BaSrSe2O6 (R-3)

The starting structure is a calculated one from the Alexandria database (agm004944812).

Method
We optimised the atoms and lattice with plane-wave r2SCAN in our DFT code, keeping the symmetry. For comparison we relaxed it with the hybrid HSE06 (our DFT code) and PBEsol (our DFT code).

Computing times, on virtual CPUs of a shared Intel Xeon server
Method | k-points | One run
r2SCAN (our DFT code) | 5×5×5 | 1.8 min on 1 CPU
PBEsol (our DFT code) | 5×5×5 | 73 s on 1 CPU
r2SCAN+D4 (our DFT code) | 5×5×5 | 66 s on 1 CPU
rMS-RPBEl (VASP) | 5×5×5 | not given
HISS (our DFT code) | 3×3×3 | 81 s on 1 CPU
HSE06 (our DFT code) | 3×3×3 | 71 s on 1 CPU
One run is the wall time to compute the 10-atom cell from scratch, at fixed geometry with those k-points, plus any analysis of its bands, orbitals and charges, which differs between methods. Semilocal runs correct the energies, forces and stresses of HISS (our DFT code) and HSE06 (our DFT code) for a coarse k-mesh, and a single run's time leaves them out.

The HSE06 k-mesh is coarse, which can put its gap about 0.05 eV off.

Structure
data_BaSrSe2O6
_symmetry_space_group_name_H-M 'R-3'
_symmetry_Int_Tables_number 148
_cell_length_a 5.862
_cell_length_b 5.862
_cell_length_c 18.119
_cell_angle_alpha 90
_cell_angle_beta 90
_cell_angle_gamma 120
loop_
_atom_site_label
_atom_site_fract_x
_atom_site_fract_y
_atom_site_fract_z
O1 0.0339 0.2795 0.2475
Se1 0 0 0.2084
Sr1 0 0 0.5
Ba1 0 0 0

Ba has 6 O at 2.80 Å; Sr has 6 O at 2.53 Å; Se has 3 O at 1.70 Å.

Properties
Property | Method and value
Band gap (eV) | r2SCAN gives 4.72, HSE06 gives 5.72, PBEsol gives 4.25
Formation energy (eV/atom) | r2SCAN gives −1.965, HSE06 gives −1.854, PBEsol gives −1.889
Volume per atom (Å³) | r2SCAN gives 17.98, HSE06 gives 18.14, PBEsol gives 17.60
Mean static permittivity | r2SCAN gives 10.5, PBEsol gives 11.4
Bulk modulus (GPa) | HSE06 gives 46, PBEsol gives 49
Harmonic-mean electron mass (m_e) | r2SCAN gives 2.128, HSE06 gives 2.011

In r2SCAN the gap is indirect; the valence edge is mainly O p; the conduction edge is mainly Se p and O p. Local-orbital LDA in the program SIESTA disagrees on the harmonic-mean electron mass, giving 1.084 m_e.

Stability
At 0 K, r2SCAN finds no imaginary vibration at the zone centre.